Relaxed structures: TiSiC2

One point defect at a time was put into TiSiC2: C-on-Si antisite; Ti interstitial. The perfect cell has 36 atoms. Its lattice was held, and the atoms relaxed.

A neutral C-on-Si antisite in TiSiC2 (P3m1), 36-atom cell, relaxed in PBEsol (GPAW):
{"group": "R3m", "cell": {"a": 9.739, "c": 15.159}, "sites": [["C", "3a", 0, 0, 0.2321], ["C", "3a", 0, 0, 0.4491], ["C", "3a", 0, 0, 0.5492], ["C", "3a", 0, 0, 0.9012], ["C", "9b", 0.0978, 0.1955, 0.4154], ["C", "9b", 0.1107, 0.2214, 0.7441], ["C", "9b", 0.1108, 0.2216, 0.0769], ["C", "18c", 0, 0.3351, 0.9014], ["Si", "3a", 0, 0, 0.1086], ["Si", "3a", 0, 0, 0.7777], ["Si", "18c", 0.0067, 0.3367, 0.1105], ["Ti", "9b", 0.1093, 0.2186, 0.6037], ["Ti", "9b", 0.1094, 0.2187, 0.2753], ["Ti", "9b", 0.1102, 0.5551, 0.6047]]}

A neutral Ti interstitial in TiSiC2 (P3m1), 36-atom cell, spin-polarized, relaxed in PBEsol (GPAW):
{"group": "R3m", "cell": {"a": 9.739, "c": 15.159}, "sites": [["C", "9b", 0.0949, 0.1898, 0.7881], ["C", "9b", 0.1027, 0.5514, 0.1231], ["C", "9b", 0.1067, 0.2133, 0.132], ["C", "9b", 0.2197, 0.4395, 0.6489], ["C", "9b", 0.2202, 0.1101, 0.6275], ["C", "9b", 0.2218, 0.1109, 0.3001], ["Si", "9b", 0.1001, 0.5501, 0.0013], ["Si", "9b", 0.1037, 0.2074, 0.6644], ["Si", "9b", 0.1038, 0.5519, 0.672], ["Ti", "3a", 0, 0, 0.2217], ["Ti", "9b", 0.2081, 0.4162, 0.7964], ["Ti", "9b", 0.2216, 0.1108, 0.8424], ["Ti", "9b", 0.222, 0.4441, 0.157]]}
